Relaxed structures: Fe2PtPdNi4

In Fe2PtPdNi4, every Pt atom was replaced by Mn, Co or Au. Each began in the structure of Fe2PtPdNi4, and the atoms and the lattice relaxed within its symmetry.

Fe2PtPdNi4 (P4/mmm), spin-polarized, relaxed in LDA (GPAW):
{"group": "P4/mmm", "cell": {"a": 3.595, "c": 7.111}, "sites": [["Fe", "1a", 0, 0, 0], ["Fe", "1b", 0, 0, 0.5], ["Ni", "4i", 0, 0.5, 0.2495], ["Pd", "1c", 0.5, 0.5, 0], ["Pt", "1d", 0.5, 0.5, 0.5]]}

Fe2MnPdNi4 (P4/mmm), spin-polarized, relaxed in LDA (our DFT code):
{"group": "P4/mmm", "cell": {"a": 3.504, "c": 7.063}, "sites": [["Fe", "1a", 0, 0, 0], ["Fe", "1b", 0, 0, 0.5], ["Mn", "1d", 0.5, 0.5, 0.5], ["Ni", "4i", 0, 0.5, 0.261], ["Pd", "1c", 0.5, 0.5, 0]]}

Fe2MnPdNi4 (P4/mmm), spin-polarized, relaxed in r2SCAN (our DFT code):
{"group": "P4/mmm", "cell": {"a": 3.705, "c": 6.967}, "sites": [["Fe", "1a", 0, 0, 0], ["Fe", "1b", 0, 0, 0.5], ["Mn", "1d", 0.5, 0.5, 0.5], ["Ni", "4i", 0, 0.5, 0.2574], ["Pd", "1c", 0.5, 0.5, 0]]}

Fe2CoPdNi4 (P4/mmm), spin-polarized, relaxed in PBEsol (VASP):
{"group": "P4/mmm", "cell": {"a": 3.545, "c": 7.129}, "sites": [["Co", "1d", 0.5, 0.5, 0.5], ["Fe", "1a", 0, 0, 0], ["Fe", "1b", 0, 0, 0.5], ["Ni", "4i", 0, 0.5, 0.2598], ["Pd", "1c", 0.5, 0.5, 0]]}

Fe2CoPdNi4 (P4/mmm), spin-polarized, relaxed in LDA (our DFT code):
{"group": "P4/mmm", "cell": {"a": 3.508, "c": 7.042}, "sites": [["Co", "1d", 0.5, 0.5, 0.5], ["Fe", "1a", 0, 0, 0], ["Fe", "1b", 0, 0, 0.5], ["Ni", "4i", 0, 0.5, 0.2603], ["Pd", "1c", 0.5, 0.5, 0]]}

Fe2CoPdNi4 (P4/mmm), spin-polarized, relaxed in r2SCAN (our DFT code):
{"group": "P4/mmm", "cell": {"a": 3.571, "c": 7.217}, "sites": [["Co", "1d", 0.5, 0.5, 0.5], ["Fe", "1a", 0, 0, 0], ["Fe", "1b", 0, 0, 0.5], ["Ni", "4i", 0, 0.5, 0.2579], ["Pd", "1c", 0.5, 0.5, 0]]}

Fe2AuPdNi4 (P4/mmm), spin-polarized, relaxed in LDA (our DFT code):
{"group": "P4/mmm", "cell": {"a": 3.636, "c": 7.069}, "sites": [["Au", "1d", 0.5, 0.5, 0.5], ["Fe", "1a", 0, 0, 0], ["Fe", "1b", 0, 0, 0.5], ["Ni", "4i", 0, 0.5, 0.2463], ["Pd", "1c", 0.5, 0.5, 0]]}

Fe2AuPdNi4 (P4/mmm), spin-polarized, relaxed in r2SCAN (our DFT code):
{"group": "P4/mmm", "cell": {"a": 3.718, "c": 7.176}, "sites": [["Au", "1d", 0.5, 0.5, 0.5], ["Fe", "1a", 0, 0, 0], ["Fe", "1b", 0, 0, 0.5], ["Ni", "4i", 0, 0.5, 0.2465], ["Pd", "1c", 0.5, 0.5, 0]]}

Fe2CoPdNi4 (P4/mmm), held on the lattice of Fe2PtPdNi4, spin-polarized, relaxed in PBEsol (VASP):
{"group": "P4/mmm", "cell": {"a": 3.633, "c": 7.197}, "sites": [["Co", "1d", 0.5, 0.5, 0.5], ["Fe", "1a", 0, 0, 0], ["Fe", "1b", 0, 0, 0.5], ["Ni", "4i", 0, 0.5, 0.2604], ["Pd", "1c", 0.5, 0.5, 0]]}

Fe2CoPdNi4 (P4/mmm), held on the lattice of Fe2PtPdNi4, spin-polarized, relaxed in LDA (our DFT code):
{"group": "P4/mmm", "cell": {"a": 3.596, "c": 7.116}, "sites": [["Co", "1d", 0.5, 0.5, 0.5], ["Fe", "1a", 0, 0, 0], ["Fe", "1b", 0, 0, 0.5], ["Ni", "4i", 0, 0.5, 0.2609], ["Pd", "1c", 0.5, 0.5, 0]]}

Fe2CoPdNi4 (P4/mmm), held on the lattice of Fe2PtPdNi4, spin-polarized, relaxed in r2SCAN (our DFT code):
{"group": "P4/mmm", "cell": {"a": 3.662, "c": 7.266}, "sites": [["Co", "1d", 0.5, 0.5, 0.5], ["Fe", "1a", 0, 0, 0], ["Fe", "1b", 0, 0, 0.5], ["Ni", "4i", 0, 0.5, 0.2576], ["Pd", "1c", 0.5, 0.5, 0]]}
